Relaxed structures from a DFT study of Al on Mo's site in MoTe2 (P63/mmc)

They can include metastable forms and reference structures, such as a clean host or a free molecule. Learned potentials proposed many of the starting structures, and made any amorphous part.

A periodic cell (1 Al, 37 Mo and 76 Te atoms, charge +1), relaxed in r2SCAN+rVV10:
114
Lattice="-12.3977 -9.2029 0 -14.1688 6.1353 0 -7.0844 0 -14.1809" pbc="T T T"
Te -23.038 -5.087 -12.456
Te -15.92 -5.098 -12.462
Te -10.684 -2.066 -12.536
Te -21.269 -1.973 -12.464
Te -17.694 -2.024 -12.46
Te -15.94 1.021 -12.46
Te -12.452 1.004 -12.506
Te -17.648 4.04 -12.482
Te -21.245 4.088 -12.458
Te -17.596 -8.316 -12.449
Te -26.554 -5.12 -12.4
Te -19.547 -4.979 -12.449
Te -28.294 -2.045 -12.446
Te -24.779 -2.035 -12.446
Te -14.16 -2.035 -12.394
Te -26.562 1.02 -12.43
Te -19.476 1.031 -12.404
Te -23.04 1.053 -12.423
Te -8.819 1.038 -12.032
Mo -15.824 -7.122 -10.636
Al -18.596 -6.66 -10.641
Mo -28.358 -4.094 -10.633
Mo -24.762 -4.064 -10.635
Mo -14.171 -4.115 -10.636
Mo -21.355 -3.95 -10.636
Mo -17.631 -4.017 -10.637
Mo -8.973 -1.3 -10.634
Mo -26.527 -1.035 -10.634
Mo -23.024 -0.995 -10.634
Mo -19.475 -1.049 -10.636
Mo -15.961 -0.985 -10.637
Mo -12.323 -0.988 -10.636
Mo -14.171 1.986 -10.635
Mo -24.816 2.116 -10.636
Mo -21.268 2.09 -10.634
Mo -17.664 2.057 -10.636
Mo -10.892 2.105 -10.634
Mo -19.389 4.929 -10.636
Te -8.824 1.037 -9.233
Te -14.161 -2.033 -8.879
Te -19.475 1.028 -8.867
Te -14.155 4.083 -8.868
Te -17.601 -8.316 -8.829
Te -23.038 -5.085 -8.814
Te -15.92 -5.097 -8.81
Te -12.392 -5.114 -8.841
Te -19.544 -4.983 -8.826
Te -28.295 -2.043 -8.823
Te -24.778 -2.036 -8.823
Te -21.267 -1.975 -8.807
Te -17.693 -2.025 -8.814
Te -15.94 1.02 -8.814
Te -12.451 1.005 -8.764
Te -23.041 1.055 -8.846
Te -17.648 4.039 -8.786
Te -21.245 4.088 -8.813
Te -10.686 -2.067 -8.734
Te -10.615 2.039 -5.35
Te -19.482 -7.162 -5.349
Te -15.937 -7.154 -5.341
Te -12.396 -7.155 -5.333
Te -24.803 -4.088 -5.335
Te -21.258 -4.084 -5.346
Te -17.706 -4.09 -5.344
Te -14.168 -4.091 -5.334
Te -10.631 -4.098 -5.334
Te -23.032 -1.023 -5.336
Te -19.484 -1.021 -5.342
Te -15.94 -1.023 -5.342
Te -12.402 -1.027 -5.339
Te -8.857 -1.012 -5.349
Te -5.309 -1.027 -5.337
Te -21.256 2.039 -5.345
Te -17.712 2.045 -5.338
Te -14.173 2.053 -5.339
Te -15.94 5.112 -5.337
Mo -23.023 -5.117 -3.552
Mo -19.483 -5.111 -3.556
Mo -10.624 -2.043 -3.55
Mo -7.09 -2.047 -3.553
Mo -12.395 1.025 -3.553
Mo -14.169 -8.178 -3.546
Mo -15.941 -5.112 -3.539
Mo -12.4 -5.113 -3.532
Mo -8.856 -5.113 -3.542
Mo -24.797 -2.044 -3.533
Mo -21.257 -2.043 -3.545
Mo -17.712 -2.044 -3.547
Mo -14.172 -2.043 -3.542
Mo -19.484 1.024 -3.545
Mo -15.94 1.021 -3.545
Mo -8.852 1.023 -3.544
Mo -5.311 1.026 -3.547
Mo -17.707 4.09 -3.538
Mo -14.174 4.091 -3.536
Te -21.253 -4.093 -1.755
Te -17.719 -4.09 -1.751
Te -19.484 -1.023 -1.75
Te -12.394 -1.02 -1.753
Te -8.854 -1.024 -1.752
Te -5.32 -1.024 -1.757
Te -10.627 2.041 -1.755
Te -7.083 2.052 -1.755
Te -15.935 -7.162 -1.745
Te -12.404 -7.161 -1.736
Te -24.79 -4.099 -1.749
Te -14.174 -4.086 -1.742
Te -10.623 -4.086 -1.745
Te -7.084 -4.087 -1.749
Te -23.022 -1.021 -1.741
Te -15.944 -1.022 -1.747
Te -17.711 2.039 -1.749
Te -14.166 2.039 -1.749
Te -15.941 5.125 -1.74

A periodic cell (1 Al, 37 Mo and 76 Te atoms, net moment 3 μB), relaxed in r2SCAN+rVV10:
114
Lattice="-12.3977 -9.2029 0 -14.1688 6.1353 0 -7.0844 0 -14.1809" pbc="T T T"
Te -28.292 -2.079 -12.468
Te -10.687 -2.085 -12.473
Te -21.269 -1.989 -12.478
Te -17.714 -2.001 -12.477
Te -12.456 0.995 -12.479
Te -17.68 4.049 -12.481
Te -17.643 -8.235 -12.395
Te -26.568 -5.126 -12.418
Te -23.016 -5.126 -12.413
Te -15.962 -5.13 -12.421
Te -19.49 -5.032 -12.394
Te -24.785 -2.05 -12.436
Te -14.189 -2.059 -12.413
Te -26.585 0.998 -12.432
Te -23.048 1.03 -12.432
Te -19.494 1.023 -12.414
Te -15.949 1.017 -12.439
Te -8.944 0.967 -12.393
Te -21.266 4.098 -12.416
Al -19.49 -7.163 -10.635
Mo -15.796 -7.189 -10.634
Mo -28.363 -4.107 -10.634
Mo -24.795 -4.085 -10.634
Mo -14.181 -4.118 -10.632
Mo -17.662 -3.956 -10.633
Mo -21.308 -3.941 -10.634
Mo -8.97 -1.15 -10.632
Mo -26.558 -1.051 -10.633
Mo -23.02 -1.013 -10.634
Mo -19.489 -1.044 -10.634
Mo -15.972 -1.015 -10.633
Mo -12.402 -1.018 -10.633
Mo -24.831 2.04 -10.633
Mo -21.281 2.044 -10.633
Mo -14.177 2.013 -10.633
Mo -10.793 2.005 -10.632
Mo -17.697 2.052 -10.634
Mo -19.391 4.981 -10.633
Te -17.644 -8.234 -8.874
Te -23.015 -5.127 -8.854
Te -19.49 -5.032 -8.872
Te -14.188 -2.058 -8.851
Te -19.493 1.023 -8.854
Te -8.943 0.969 -8.875
Te -15.961 -5.131 -8.844
Te -12.414 -5.139 -8.833
Te -28.292 -2.08 -8.798
Te -24.783 -2.051 -8.831
Te -10.688 -2.086 -8.793
Te -21.269 -1.99 -8.79
Te -17.714 -2.001 -8.789
Te -23.048 1.031 -8.834
Te -15.948 1.018 -8.829
Te -12.456 0.995 -8.786
Te -17.679 4.047 -8.786
Te -21.265 4.099 -8.849
Te -14.169 4.078 -8.849
Te -19.479 -7.156 -5.346
Te -15.933 -7.156 -5.339
Te -12.394 -7.156 -5.326
Te -24.793 -4.087 -5.334
Te -21.255 -4.085 -5.341
Te -17.705 -4.086 -5.343
Te -14.164 -4.088 -5.335
Te -10.626 -4.092 -5.331
Te -23.026 -1.02 -5.329
Te -19.481 -1.019 -5.335
Te -15.933 -1.019 -5.333
Te -12.394 -1.022 -5.332
Te -8.853 -1.024 -5.342
Te -5.309 -1.022 -5.341
Te -21.254 2.045 -5.335
Te -17.709 2.046 -5.333
Te -10.626 2.048 -5.341
Te -14.167 2.052 -5.333
Te -15.935 5.115 -5.331
Mo -14.168 -8.179 -3.533
Mo -23.023 -5.11 -3.539
Mo -19.478 -5.108 -3.549
Mo -15.937 -5.109 -3.542
Mo -12.396 -5.108 -3.532
Mo -8.854 -5.111 -3.535
Mo -24.791 -2.045 -3.531
Mo -21.252 -2.041 -3.539
Mo -17.708 -2.043 -3.541
Mo -14.166 -2.044 -3.537
Mo -10.622 -2.044 -3.538
Mo -7.082 -2.043 -3.542
Mo -19.481 1.025 -3.538
Mo -15.936 1.026 -3.537
Mo -12.395 1.026 -3.54
Mo -8.853 1.023 -3.548
Mo -5.309 1.026 -3.546
Mo -17.708 4.092 -3.539
Mo -14.164 4.094 -3.535
Te -7.082 2.05 -1.754
Te -15.942 -7.152 -1.742
Te -12.395 -7.156 -1.734
Te -24.79 -4.091 -1.734
Te -21.247 -4.091 -1.748
Te -17.709 -4.091 -1.746
Te -14.169 -4.089 -1.737
Te -10.624 -4.087 -1.736
Te -7.082 -4.087 -1.741
Te -23.02 -1.022 -1.735
Te -19.477 -1.022 -1.744
Te -15.939 -1.02 -1.743
Te -12.393 -1.019 -1.744
Te -8.85 -1.018 -1.747
Te -5.312 -1.019 -1.747
Te -17.709 2.047 -1.743
Te -14.164 2.048 -1.739
Te -10.621 2.044 -1.748
Te -15.938 5.113 -1.737

A periodic cell (1 Al, 37 Mo and 76 Te atoms, charge -3), relaxed in r2SCAN+rVV10:
114
Lattice="-12.3977 -9.2029 0 -14.1688 6.1353 0 -7.0844 0 -14.1809" pbc="T T T"
Te -28.297 -2.081 -12.462
Te -10.695 -2.088 -12.462
Te -21.274 -1.99 -12.466
Te -17.724 -2 -12.469
Te -15.955 1.017 -12.453
Te -12.459 0.989 -12.471
Te -17.685 4.055 -12.465
Te -17.662 -8.225 -12.374
Te -26.565 -5.136 -12.409
Te -23.017 -5.131 -12.415
Te -15.975 -5.134 -12.418
Te -19.499 -5.04 -12.374
Te -24.779 -2.059 -12.427
Te -14.205 -2.063 -12.402
Te -26.601 0.985 -12.427
Te -23.06 1.042 -12.424
Te -19.495 1.036 -12.405
Te -8.94 0.969 -12.373
Te -21.273 4.099 -12.42
Al -19.5 -7.159 -10.632
Mo -15.796 -7.183 -10.634
Mo -28.354 -4.102 -10.634
Mo -24.784 -4.1 -10.634
Mo -14.2 -4.129 -10.633
Mo -17.659 -3.953 -10.634
Mo -21.33 -3.949 -10.634
Mo -8.961 -1.164 -10.633
Mo -26.558 -1.074 -10.632
Mo -23.017 -0.997 -10.633
Mo -19.495 -1.037 -10.634
Mo -15.992 -0.992 -10.634
Mo -12.413 -1.024 -10.632
Mo -24.862 2.035 -10.632
Mo -17.676 2.047 -10.634
Mo -14.195 1.989 -10.635
Mo -10.8 2.019 -10.634
Mo -21.285 2.06 -10.634
Mo -19.414 4.975 -10.635
Te -17.661 -8.227 -8.895
Te -23.016 -5.13 -8.853
Te -19.495 -5.039 -8.893
Te -14.206 -2.064 -8.862
Te -19.494 1.035 -8.863
Te -8.939 0.972 -8.893
Te -14.165 4.067 -8.86
Te -12.432 -5.152 -8.837
Te -15.973 -5.134 -8.849
Te -28.299 -2.082 -8.805
Te -24.777 -2.061 -8.838
Te -10.694 -2.088 -8.801
Te -21.273 -1.994 -8.802
Te -17.723 -2 -8.799
Te -23.057 1.042 -8.842
Te -15.954 1.017 -8.817
Te -12.458 0.991 -8.797
Te -21.271 4.1 -8.848
Te -17.685 4.054 -8.803
Te -19.479 -7.158 -5.355
Te -17.708 -4.089 -5.35
Te -8.856 -1.024 -5.351
Te -10.626 2.048 -5.351
Te -15.935 -7.157 -5.346
Te -12.396 -7.158 -5.329
Te -24.797 -4.087 -5.339
Te -21.256 -4.086 -5.347
Te -14.167 -4.091 -5.339
Te -10.629 -4.094 -5.336
Te -23.028 -1.021 -5.334
Te -19.483 -1.02 -5.341
Te -15.935 -1.021 -5.338
Te -12.399 -1.026 -5.34
Te -5.309 -1.022 -5.348
Te -21.256 2.042 -5.342
Te -17.712 2.046 -5.337
Te -14.169 2.052 -5.338
Te -15.935 5.114 -5.336
Mo -19.479 -5.108 -3.554
Mo -8.855 1.022 -3.555
Mo -14.172 -8.18 -3.536
Mo -23.026 -5.111 -3.542
Mo -15.939 -5.111 -3.544
Mo -12.398 -5.109 -3.534
Mo -8.856 -5.113 -3.538
Mo -24.792 -2.047 -3.532
Mo -21.254 -2.043 -3.541
Mo -17.71 -2.046 -3.545
Mo -14.169 -2.047 -3.538
Mo -10.624 -2.045 -3.543
Mo -7.083 -2.044 -3.548
Mo -19.483 1.023 -3.541
Mo -15.939 1.025 -3.54
Mo -12.397 1.025 -3.547
Mo -5.309 1.024 -3.55
Mo -17.711 4.092 -3.541
Mo -14.166 4.093 -3.535
Te -8.851 -1.019 -1.752
Te -10.623 2.042 -1.752
Te -7.084 2.049 -1.758
Te -15.944 -7.155 -1.741
Te -12.398 -7.158 -1.734
Te -24.791 -4.09 -1.732
Te -21.248 -4.094 -1.749
Te -17.712 -4.093 -1.746
Te -14.17 -4.092 -1.735
Te -10.627 -4.088 -1.736
Te -7.084 -4.087 -1.743
Te -23.023 -1.023 -1.733
Te -19.479 -1.024 -1.745
Te -15.942 -1.022 -1.744
Te -12.395 -1.02 -1.746
Te -5.316 -1.02 -1.747
Te -17.711 2.046 -1.744
Te -14.165 2.045 -1.74
Te -15.941 5.114 -1.735

A periodic cell (1 Al, 37 Mo and 76 Te atoms, charge -2, net moment 1 μB), relaxed in r2SCAN+rVV10 with forces of up to 0.10 eV/Å left:
114
Lattice="-12.3977 -9.2029 0 -14.1688 6.1353 0 -7.0844 0 -14.1809" pbc="T T T"
Te -28.242 -2.084 -12.483
Te -10.659 -2.067 -12.462
Te -21.24 -1.959 -12.47
Te -17.696 -1.96 -12.499
Te -12.418 1.003 -12.483
Te -17.644 4.066 -12.467
Te -17.623 -8.219 -12.387
Te -26.524 -5.128 -12.416
Te -22.985 -5.11 -12.411
Te -15.968 -5.133 -12.381
Te -19.47 -5.013 -12.388
Te -24.749 -2.035 -12.431
Te -14.168 -2.049 -12.413
Te -26.57 1.008 -12.44
Te -15.916 1.025 -12.439
Te -8.897 0.991 -12.39
Te -23.028 1.06 -12.429
Te -19.465 1.059 -12.416
Te -21.237 4.11 -12.424
Mo -15.742 -7.247 -10.636
Al -19.463 -7.142 -10.635
Mo -28.305 -4.093 -10.636
Mo -24.76 -4.074 -10.637
Mo -14.149 -4.103 -10.634
Mo -21.286 -3.919 -10.638
Mo -17.682 -3.873 -10.635
Mo -8.923 -1.138 -10.635
Mo -26.532 -1.041 -10.636
Mo -22.991 -0.975 -10.636
Mo -19.45 -1.005 -10.636
Mo -15.954 -1.008 -10.636
Mo -12.384 -1 -10.634
Mo -24.835 2.047 -10.635
Mo -14.142 2.003 -10.636
Mo -10.763 2.017 -10.635
Mo -21.252 2.071 -10.636
Mo -17.656 2.062 -10.636
Mo -19.377 4.995 -10.636
Te -17.623 -8.221 -8.885
Te -22.984 -5.109 -8.863
Te -15.969 -5.135 -8.889
Te -19.47 -5.012 -8.885
Te -14.168 -2.049 -8.855
Te -8.896 0.993 -8.88
Te -19.463 1.059 -8.856
Te -14.125 4.076 -8.856
Te -12.399 -5.129 -8.831
Te -28.242 -2.084 -8.79
Te -10.657 -2.067 -8.807
Te -24.748 -2.036 -8.841
Te -21.24 -1.96 -8.804
Te -17.695 -1.959 -8.773
Te -15.916 1.026 -8.833
Te -12.417 1.004 -8.787
Te -23.027 1.06 -8.841
Te -21.236 4.11 -8.847
Te -17.643 4.065 -8.805
Te -19.48 -7.157 -5.356
Te -17.708 -4.09 -5.352
Te -8.855 -1.023 -5.353
Te -10.624 2.049 -5.352
Te -15.937 -7.157 -5.35
Te -12.395 -7.157 -5.333
Te -24.796 -4.088 -5.341
Te -21.256 -4.086 -5.349
Te -14.169 -4.09 -5.342
Te -10.628 -4.092 -5.339
Te -23.027 -1.022 -5.337
Te -19.482 -1.019 -5.341
Te -15.935 -1.021 -5.339
Te -12.398 -1.026 -5.34
Te -5.311 -1.023 -5.349
Te -21.256 2.043 -5.345
Te -17.711 2.046 -5.341
Te -14.17 2.05 -5.339
Te -15.936 5.113 -5.338
Mo -19.48 -5.11 -3.555
Mo -8.855 1.022 -3.556
Mo -5.311 1.024 -3.552
Mo -14.171 -8.18 -3.54
Mo -23.026 -5.111 -3.544
Mo -15.94 -5.113 -3.547
Mo -12.399 -5.11 -3.538
Mo -8.857 -5.114 -3.542
Mo -24.794 -2.047 -3.536
Mo -21.255 -2.043 -3.544
Mo -17.71 -2.046 -3.547
Mo -14.17 -2.048 -3.541
Mo -10.624 -2.045 -3.545
Mo -7.085 -2.046 -3.55
Mo -19.484 1.025 -3.543
Mo -15.94 1.025 -3.542
Mo -12.397 1.025 -3.549
Mo -17.711 4.092 -3.544
Mo -14.167 4.092 -3.539
Te -21.249 -4.092 -1.752
Te -8.851 -1.019 -1.754
Te -5.315 -1.021 -1.753
Te -10.623 2.043 -1.752
Te -7.084 2.048 -1.758
Te -15.941 -7.155 -1.744
Te -12.398 -7.158 -1.737
Te -24.793 -4.091 -1.736
Te -17.711 -4.092 -1.749
Te -14.17 -4.092 -1.739
Te -10.626 -4.089 -1.74
Te -7.086 -4.089 -1.745
Te -23.024 -1.023 -1.737
Te -19.479 -1.021 -1.75
Te -15.941 -1.021 -1.746
Te -12.395 -1.019 -1.749
Te -17.711 2.048 -1.746
Te -14.166 2.045 -1.743
Te -15.94 5.115 -1.738

A periodic cell (MoTe2), relaxed in HSE06:
{"group": "P2_1/m", "cell": {"a": 3.542, "b": 14.181, "c": 3.542, "beta": 120.0}, "sites": [["Mo", "2e", 0.1656, 0.75, 0.8337], ["Te", "4f", 0.1666, 0.1251, 0.8335]]}

A periodic cell (1 Al, 17 Mo and 36 Te atoms, charge +1), relaxed in HSE06:
54
Lattice="10.6266 0 0 5.3133 9.2029 0 0 0 14.1809" pbc="T T T"
Te 5.278 0.991 1.69
Te 10.532 4.243 1.746
Te 5.322 7.15 1.748
Te 8.891 7.182 1.654
Te 12.35 7.153 1.701
Te 1.848 0.868 1.755
Te 3.559 4.103 1.823
Te 7.09 4.094 1.752
Te 8.928 1.058 2.122
Mo 3.635 1.997 3.545
Mo 6.883 2.079 3.545
Al 11.439 2.524 3.544
Mo 5.39 5.152 3.545
Mo 12.396 5.213 3.545
Mo 8.728 5.31 3.546
Mo 7.187 7.966 3.544
Mo 14.11 7.981 3.546
Mo 10.599 8.176 3.545
Te 8.926 1.058 4.971
Te 1.848 0.866 5.334
Te 3.558 4.103 5.267
Te 7.091 4.093 5.338
Te 10.532 4.24 5.343
Te 5.323 7.149 5.342
Te 5.277 0.99 5.399
Te 8.891 7.183 5.436
Te 12.351 7.151 5.389
Te 3.538 2.047 8.864
Te 7.087 2.04 8.864
Te 10.622 2.043 8.863
Te 5.307 5.109 8.864
Te 8.848 5.11 8.869
Te 12.397 5.109 8.862
Te 7.077 8.177 8.869
Te 10.626 8.182 8.872
Te 14.167 8.185 8.861
Mo 1.771 1.028 10.635
Mo 5.316 1.032 10.635
Mo 8.86 1.026 10.634
Mo 3.542 4.092 10.635
Mo 7.083 4.089 10.635
Mo 10.63 4.091 10.634
Mo 5.311 7.159 10.634
Mo 8.856 7.16 10.634
Mo 12.405 7.158 10.634
Te 3.538 2.046 12.407
Te 7.088 2.04 12.408
Te 10.622 2.042 12.406
Te 5.308 5.108 12.406
Te 8.849 5.108 12.4
Te 12.398 5.109 12.406
Te 7.078 8.176 12.4
Te 10.628 8.179 12.397
Te 14.166 8.184 12.405
